Relaxed structures: PbSbS2Br

Films of PbSbS2Br with (100) faces were cut to different thicknesses. Each has the bulk's composition, and bare surfaces. Indices refer to the conventional cell of the ordered crystal (C2/m). The in-plane lattice was held at the bulk's, and all atoms relaxed.

PbSbS2Br (C2/m), relaxed in r2SCAN:
{"group": "C2/m", "cell": {"a": 13.962, "b": 4.036, "c": 10.316, "beta": 91.91}, "sites": [["Br", "4i", 0.1357, 0.5, 0.8951], ["Pb", "2a", 0, 0, 0], ["Pb", "2c", 0, 0, 0.5], ["S", "4i", 0.105, 0, 0.2577], ["S", "4i", 0.1542, 0.5, 0.5459], ["Sb", "4i", 0.2184, 0.5, 0.3227]]}

The (100) surface of PbSbS2Br (C2/m), 6.8 Å film, relaxed in r2SCAN:
10
Lattice="10.3156 0 0 0 4.0357 0 0 0 19.1356" pbc="T T F"
Sb 3.525 0 6.674
S 5.728 0 7.469
Br 9.364 0 7.676
S 2.674 2.018 8.029
Pb 0.114 2.018 9.568
Pb 5.272 2.018 9.568
S 7.871 2.018 11.106
Br 1.181 0 11.459
S 4.816 0 11.666
Sb 7.019 0 12.462

The (100) surface of PbSbS2Br (C2/m), 6.8 Å film, relaxed in PBEsol:
10
Lattice="10.1202 0 0 0 3.9787 0 0 0 19.1356" pbc="T T F"
Sb 3.523 0 6.681
S 5.722 0 7.512
Br 9.198 0 7.667
S 2.62 1.989 8.024
Pb 0.112 1.989 9.568
Pb 5.172 1.989 9.568
S 7.725 1.989 11.112
Br 1.147 0 11.469
S 4.622 0 11.623
Sb 6.822 0 12.455

The (100) surface of PbSbS2Br (C2/m), 13.7 Å film, relaxed in r2SCAN:
20
Lattice="10.3156 0 0 0 4.0357 0 0 0 25.9846" pbc="T T F"
Sb 2.962 0 6.224
Br 8.571 0 6.962
S 1.645 2.018 7.072
S 4.67 0 7.857
Pb 9.408 2.018 8.836
Pb 3.686 2.018 9.64
S 6.689 2.018 10.182
Br 1.059 0 10.275
S 4.316 0 11.928
Sb 6.738 0 11.903
Sb 3.921 2.018 14.081
S 6.343 2.018 14.056
Br 9.6 2.018 15.71
S 3.97 0 15.803
Pb 6.973 0 16.345
Pb 1.251 0 17.149
S 5.988 2.018 18.128
S 9.014 0 18.913
Br 2.087 2.018 19.022
Sb 7.697 2.018 19.761

The (100) surface of PbSbS2Br (C2/m), 13.7 Å film, relaxed in PBEsol:
20
Lattice="10.1202 0 0 0 3.9787 0 0 0 25.9846" pbc="T T F"
Sb 2.93 0 6.303
Br 8.401 0 6.975
S 1.602 1.989 7.166
S 4.647 0 7.933
Pb 9.202 1.989 8.864
Pb 3.594 1.989 9.666
S 6.54 1.989 10.191
Br 1.045 0 10.276
Sb 6.624 0 11.934
S 4.192 0 11.954
S 6.265 1.989 14.03
Sb 3.833 1.989 14.051
Br 9.412 1.989 15.709
S 3.917 0 15.794
Pb 6.863 0 16.318
Pb 1.255 0 17.12
S 5.81 1.989 18.051
S 8.855 0 18.818
Br 2.056 1.989 19.01
Sb 7.527 1.989 19.682

The (100) surface of PbSbS2Br (C2/m), 20.5 Å film, relaxed in r2SCAN:
30
Lattice="10.3156 0 0 0 4.0357 0 0 0 32.8335" pbc="T T F"
Sb 3.287 0 6.136
S 1.996 2.018 7.038
Br 8.873 0 7.176
S 5.081 0 7.684
Pb 9.732 2.018 9.04
Pb 4.081 2.018 9.457
Br 1.5 0 10.243
S 7.135 2.018 10.527
S 4.525 0 11.7
Sb 6.893 0 12.237
Sb 3.425 2.018 13.473
S 5.794 2.018 14.237
Br 9.537 2.018 14.407
S 2.842 0 15.07
Pb 0.229 0 16.417
Pb 5.387 0 16.417
S 7.931 0 17.764
Br 1.236 2.018 18.426
S 4.979 2.018 18.596
Sb 7.348 2.018 19.36
Sb 3.88 0 20.597
S 6.248 0 21.133
S 3.638 2.018 22.307
Br 9.274 0 22.591
Pb 6.692 2.018 23.377
Pb 1.041 2.018 23.794
S 5.692 0 25.149
Br 1.9 0 25.658
S 8.777 2.018 25.796
Sb 7.486 0 26.698

The (100) surface of PbSbS2Br (C2/m), 20.5 Å film, relaxed in PBEsol:
30
Lattice="10.1202 0 0 0 3.9787 0 0 0 32.8335" pbc="T T F"
Sb 3.348 0 6.325
S 2.068 1.989 7.272
Br 8.856 0 7.361
S 5.211 0 7.801
Pb 9.71 1.989 9.231
Pb 4.224 1.989 9.57
Br 1.673 0 10.39
S 7.142 1.989 10.685
S 4.552 0 11.799
Sb 6.914 0 12.43
Sb 3.402 1.989 13.446
S 5.771 1.989 14.281
Br 9.334 1.989 14.407
S 2.784 0 15.062
Pb 0.224 0 16.417
Pb 5.285 0 16.417
S 7.785 0 17.772
Br 1.235 1.989 18.427
S 4.798 1.989 18.553
Sb 7.167 1.989 19.387
Sb 3.655 0 20.404
S 6.018 0 21.035
S 3.428 1.989 22.149
Br 8.896 0 22.443
Pb 6.345 1.989 23.264
Pb 0.859 1.989 23.603
S 5.358 0 25.032
Br 1.713 0 25.473
S 8.501 1.989 25.562
Sb 7.221 0 26.508
